Relaxed structures: GaAs

The outermost plane of As on both faces of a (110) film of GaAs was replaced by N, P or Sb. The film has 8 atoms in its cell. They relaxed, at the in-plane lattice that an earlier step gave it.

A (110) film of GaAs, about 8 Å thick, relaxed in PBEsol (VASP):
8
Lattice="5.6897 0 0 0 4.0232 0 0 0 19.0355" pbc="T T F"
As 4.291 0 6.273
Ga 3.123 2.012 7.004
Ga 5.536 0 8.404
As 1.274 2.012 8.571
As 4.119 0 10.465
Ga 2.691 2.012 10.631
Ga 0.278 0 12.031
As 1.446 2.012 12.763

A (110) film of GaAs, about 8 Å thick, with N for the outermost As, relaxed in PBEsol (VASP):
8
Lattice="5.6897 0 0 0 4.0232 0 0 0 19.5602" pbc="T T F"
N 4.042 0 7.393
Ga 3.399 2.012 7.439
Ga 5.495 0 8.622
As 1.289 2.012 8.711
As 4.133 0 10.849
Ga 2.65 2.012 10.938
Ga 0.554 0 12.121
N 1.198 2.012 12.167

A (110) film of GaAs, about 8 Å thick, with P for the outermost As, relaxed in PBEsol (VASP):
8
Lattice="5.6897 0 0 0 4.0232 0 0 0 19.5602" pbc="T T F"
P 4.255 0 6.686
Ga 3.166 2.012 7.301
Ga 5.531 0 8.671
As 1.272 2.012 8.812
As 4.117 0 10.748
Ga 2.686 2.012 10.89
Ga 0.321 0 12.26
P 1.41 2.012 12.874

A (110) film of GaAs, about 8 Å thick, with Sb for the outermost As, relaxed in PBEsol (VASP):
8
Lattice="5.6897 0 0 0 4.0232 0 0 0 19.5602" pbc="T T F"
Sb 4.342 0 6.273
Ga 3.037 2.012 7.218
Ga 5.56 0 8.647
As 1.285 2.012 8.878
As 4.13 0 10.682
Ga 2.715 2.012 10.914
Ga 0.192 0 12.343
Sb 1.498 2.012 13.287
